Hg2CaGe (Fm-3m)

Hg2CaGe was derived from Li2CaGe (Fm-3m) by replacing Li by Hg.

Our DFT code relaxed the cell in r2SCAN, with our DFT code's soft PAW datasets, plane waves to 500 eV, Gaussian smearing of 0.1 eV. A copy was also relaxed with the hybrid HSE06 (our DFT code), PBEsol (our DFT code) and the machine-learned potential PET-OMAD-S.

Computing times, on virtual CPUs of a shared AMD EPYC server
Method | k-points | One run
r2SCAN (our DFT code) | 11×11×11 | 27 s on 1 CPU
r2SCAN (VASP) | 11×11×11 | not given
PBEsol (our DFT code) | 11×11×11 | 17 s on 1 CPU
SCAN (GPAW) | 11×11×11 | not given
OFR2 (VASP) | 11×11×11 | not given
HSEsol (our DFT code) | 10×10×10 | 36 s on 8 CPUs
HSE06 (our DFT code) | 10×10×10 | 31 s on 8 CPUs
PET-OMAD-S | n/a | under 1 s on 1 CPU
One run is the wall time to compute the 4-atom cell from scratch, at fixed geometry with those k-points, plus any analysis of its bands, orbitals and charges, which differs between methods.

A machine-learned potential finds that this structure, once disturbed, distorts and gains at least 18 meV per atom.

Property | Method and value
Formation energy (eV/atom) | r2SCAN gives −0.255, HSE06 gives −0.237, PBEsol gives −0.335, PET-OMAD-S gives −0.318
Volume per atom (Å³) | r2SCAN gives 23.15, HSE06 gives 23.48, PBEsol gives 22.32, PET-OMAD-S gives 22.48
Highest TO phonon at Γ (cm⁻¹) | HSE06 gives 162, PBEsol gives 170, PET-OMAD-S gives 168

It has no band gap in r2SCAN. It has none in HSEsol or HSE06 either. Local-orbital vdW-DF-C09 in the program SIESTA disagrees on the formation energy, giving −0.469 eV/atom.

At 0 K, r2SCAN finds it unstable against strain.

The crystal is cubic (Fm-3m). Its primitive cell in extended XYZ format, in Å:
4
Lattice="0 3.5909 3.5909 3.5909 0 3.5909 3.5909 3.5909 0" pbc="T T T"
Hg 1.795 1.795 1.795
Hg 5.386 5.386 5.386
Ca 0 0 0
Ge 3.591 3.591 3.591